Relaxed structures: NbWTe4

Biaxial strain was applied to NbWTe4 in the (100) plane. Positive strain is tensile. Indices refer to the conventional cell of the ordered crystal (Pmn21). The atoms and the rest of the lattice relaxed, so that the only stress is the imposed one.

NbWTe4 (Pmn21), relaxed in PBE+D3(BJ) (VASP):
{"group": "Pmn2_1", "cell": {"a": 3.503, "b": 6.465, "c": 13.165}, "sites": [["Nb", "2a", 0, 0.5537, 0.5004], ["Te", "2a", 0, 0.1579, 0.4013], ["Te", "2a", 0, 0.3395, 0.8478], ["Te", "2a", 0, 0.7023, 0.1151], ["Te", "2a", 0, 0.8179, 0.666], ["W", "2a", 0, 0.0874, 0.0148]]}

NbWTe4 (Pmn21), -1.2% biaxial strain in the (100) plane, relaxed in PBE+D3(BJ) (VASP):
{"group": "Pmn2_1", "cell": {"a": 3.526, "b": 6.387, "c": 13.009}, "sites": [["Nb", "2a", 0, 0.5565, 0.5], ["Te", "2a", 0, 0.1596, 0.4001], ["Te", "2a", 0, 0.3388, 0.8461], ["Te", "2a", 0, 0.6977, 0.1162], ["Te", "2a", 0, 0.822, 0.6677], ["W", "2a", 0, 0.0846, 0.0152]]}

NbWTe4 (Pmn21), +1.2% biaxial strain in the (100) plane, relaxed in PBE+D3(BJ) (VASP):
{"group": "Pmn2_1", "cell": {"a": 3.481, "b": 6.543, "c": 13.325}, "sites": [["Nb", "2a", 0, 0.5504, 0.5007], ["Te", "2a", 0, 0.1554, 0.4025], ["Te", "2a", 0, 0.3408, 0.8494], ["Te", "2a", 0, 0.7071, 0.114], ["Te", "2a", 0, 0.8137, 0.6642], ["W", "2a", 0, 0.0905, 0.0144]]}

NbWTe4 (Pmn21), +2.4% biaxial strain in the (100) plane, relaxed in PBE+D3(BJ) (VASP):
{"group": "Pmn2_1", "cell": {"a": 3.457, "b": 6.62, "c": 13.483}, "sites": [["Nb", "2a", 0, 0.5503, 0.5012], ["Te", "2a", 0, 0.156, 0.4036], ["Te", "2a", 0, 0.3389, 0.8511], ["Te", "2a", 0, 0.7084, 0.113], ["Te", "2a", 0, 0.8129, 0.6625], ["W", "2a", 0, 0.0906, 0.014]]}

NbWTe4 (Pmn21), +2.4% biaxial strain in the (100) plane, other dimensions held, relaxed in PBE+D3(BJ) (VASP):
{"group": "Pmn2_1", "cell": {"a": 3.503, "b": 6.62, "c": 13.483}, "sites": [["Nb", "2a", 0, 0.5544, 0.501], ["Te", "2a", 0, 0.1586, 0.4043], ["Te", "2a", 0, 0.3371, 0.8518], ["Te", "2a", 0, 0.7035, 0.1122], ["Te", "2a", 0, 0.8179, 0.6618], ["W", "2a", 0, 0.0869, 0.0142]]}
